Relaxed structures: MgZn2O3

Hydrostatic pressure was applied to MgZn2O3. The atoms and the lattice relaxed at each pressure.

MgZn2O3 (P63mc), relaxed in rSCAN (GPAW):
{"group": "P6_3mc", "cell": {"a": 3.246, "c": 15.47}, "sites": [["Mg", "2b", "1/3", "2/3", 0.6633], ["O", "2b", "1/3", "2/3", 0.1265], ["O", "2b", "1/3", "2/3", 0.4595], ["O", "2b", "1/3", "2/3", 0.7912], ["Zn", "2b", "1/3", "2/3", 0.3315], ["Zn", "2b", "1/3", "2/3", 0.9987]]}

MgZn2O3 (P63mc), relaxed in PW91 (SIESTA):
{"group": "P6_3mc", "cell": {"a": 3.289, "c": 15.627}, "sites": [["Mg", "2b", "1/3", "2/3", 0.663], ["O", "2b", "1/3", "2/3", 0.1267], ["O", "2b", "1/3", "2/3", 0.4593], ["O", "2b", "1/3", "2/3", 0.7914], ["Zn", "2b", "1/3", "2/3", 0.3313], ["Zn", "2b", "1/3", "2/3", 0.9988]]}

MgZn2O3 (P63mc), at 3 GPa, relaxed in r2SCAN (VASP):
{"group": "P6_3mc", "cell": {"a": 3.236, "c": 15.366}, "sites": [["Mg", "2b", "1/3", "2/3", 0.6631], ["O", "2b", "1/3", "2/3", 0.1271], ["O", "2b", "1/3", "2/3", 0.4597], ["O", "2b", "1/3", "2/3", 0.7909], ["Zn", "2b", "1/3", "2/3", 0.3311], ["Zn", "2b", "1/3", "2/3", 0.9987]]}

MgZn2O3 (P63mc), at 3 GPa, relaxed in PBEsol (VASP):
{"group": "P6_3mc", "cell": {"a": 3.236, "c": 15.373}, "sites": [["Mg", "2b", "1/3", "2/3", 0.663], ["O", "2b", "1/3", "2/3", 0.1268], ["O", "2b", "1/3", "2/3", 0.4596], ["O", "2b", "1/3", "2/3", 0.7912], ["Zn", "2b", "1/3", "2/3", 0.3312], ["Zn", "2b", "1/3", "2/3", 0.9988]]}

MgZn2O3 (P63mc), at 3 GPa, relaxed in rSCAN (GPAW):
{"group": "P6_3mc", "cell": {"a": 3.227, "c": 15.347}, "sites": [["Mg", "2b", "1/3", "2/3", 0.6632], ["O", "2b", "1/3", "2/3", 0.1267], ["O", "2b", "1/3", "2/3", 0.4595], ["O", "2b", "1/3", "2/3", 0.7912], ["Zn", "2b", "1/3", "2/3", 0.3313], ["Zn", "2b", "1/3", "2/3", 0.9987]]}

MgZn2O3 (P63mc), at 3 GPa, relaxed in PW91 (SIESTA):
{"group": "P6_3mc", "cell": {"a": 3.263, "c": 15.525}, "sites": [["Mg", "2b", "1/3", "2/3", 0.6631], ["O", "2b", "1/3", "2/3", 0.1267], ["O", "2b", "1/3", "2/3", 0.4593], ["O", "2b", "1/3", "2/3", 0.7913], ["Zn", "2b", "1/3", "2/3", 0.3314], ["Zn", "2b", "1/3", "2/3", 0.9988]]}

MgZn2O3 (P63mc), at 6 GPa, relaxed in r2SCAN (VASP):
{"group": "P6_3mc", "cell": {"a": 3.219, "c": 15.242}, "sites": [["Mg", "2b", "1/3", "2/3", 0.6629], ["O", "2b", "1/3", "2/3", 0.1274], ["O", "2b", "1/3", "2/3", 0.4598], ["O", "2b", "1/3", "2/3", 0.791], ["Zn", "2b", "1/3", "2/3", 0.3309], ["Zn", "2b", "1/3", "2/3", 0.9986]]}

MgZn2O3 (P63mc), at 6 GPa, relaxed in PBEsol (VASP):
{"group": "P6_3mc", "cell": {"a": 3.218, "c": 15.248}, "sites": [["Mg", "2b", "1/3", "2/3", 0.6628], ["O", "2b", "1/3", "2/3", 0.1271], ["O", "2b", "1/3", "2/3", 0.4597], ["O", "2b", "1/3", "2/3", 0.7912], ["Zn", "2b", "1/3", "2/3", 0.331], ["Zn", "2b", "1/3", "2/3", 0.9987]]}

MgZn2O3 (P63mc), at 6 GPa, relaxed in rSCAN (GPAW):
{"group": "P6_3mc", "cell": {"a": 3.209, "c": 15.235}, "sites": [["Mg", "2b", "1/3", "2/3", 0.6631], ["O", "2b", "1/3", "2/3", 0.1269], ["O", "2b", "1/3", "2/3", 0.4597], ["O", "2b", "1/3", "2/3", 0.7912], ["Zn", "2b", "1/3", "2/3", 0.3311], ["Zn", "2b", "1/3", "2/3", 0.9986]]}

MgZn2O3 (P63mc), at 6 GPa, relaxed in PW91 (SIESTA):
{"group": "P6_3mc", "cell": {"a": 3.247, "c": 15.356}, "sites": [["Mg", "2b", "1/3", "2/3", 0.6629], ["O", "2b", "1/3", "2/3", 0.1272], ["O", "2b", "1/3", "2/3", 0.4595], ["O", "2b", "1/3", "2/3", 0.7915], ["Zn", "2b", "1/3", "2/3", 0.331], ["Zn", "2b", "1/3", "2/3", 0.9986]]}

MgZn2O3 (P63mc), at 12 GPa, relaxed in r2SCAN (VASP):
{"group": "P6_3mc", "cell": {"a": 3.188, "c": 15.022}, "sites": [["Mg", "2b", "1/3", "2/3", 0.6627], ["O", "2b", "1/3", "2/3", 0.1278], ["O", "2b", "1/3", "2/3", 0.4601], ["O", "2b", "1/3", "2/3", 0.7911], ["Zn", "2b", "1/3", "2/3", 0.3305], ["Zn", "2b", "1/3", "2/3", 0.9984]]}

MgZn2O3 (P63mc), at 12 GPa, relaxed in PBEsol (VASP):
{"group": "P6_3mc", "cell": {"a": 3.188, "c": 14.998}, "sites": [["Mg", "2b", "1/3", "2/3", 0.6625], ["O", "2b", "1/3", "2/3", 0.1277], ["O", "2b", "1/3", "2/3", 0.4601], ["O", "2b", "1/3", "2/3", 0.7914], ["Zn", "2b", "1/3", "2/3", 0.3304], ["Zn", "2b", "1/3", "2/3", 0.9984]]}

MgZn2O3 (P63mc), at 12 GPa, relaxed in rSCAN (GPAW):
{"group": "P6_3mc", "cell": {"a": 3.18, "c": 15.004}, "sites": [["Mg", "2b", "1/3", "2/3", 0.6628], ["O", "2b", "1/3", "2/3", 0.1275], ["O", "2b", "1/3", "2/3", 0.4599], ["O", "2b", "1/3", "2/3", 0.7913], ["Zn", "2b", "1/3", "2/3", 0.3306], ["Zn", "2b", "1/3", "2/3", 0.9984]]}

MgZn2O3 (P63mc), at 12 GPa, relaxed in PW91 (SIESTA):
{"group": "P6_3mc", "cell": {"a": 3.225, "c": 15.024}, "sites": [["Mg", "2b", "1/3", "2/3", 0.6621], ["O", "2b", "1/3", "2/3", 0.1283], ["O", "2b", "1/3", "2/3", 0.4604], ["O", "2b", "1/3", "2/3", 0.7921], ["Zn", "2b", "1/3", "2/3", 0.3299], ["Zn", "2b", "1/3", "2/3", 0.9978]]}
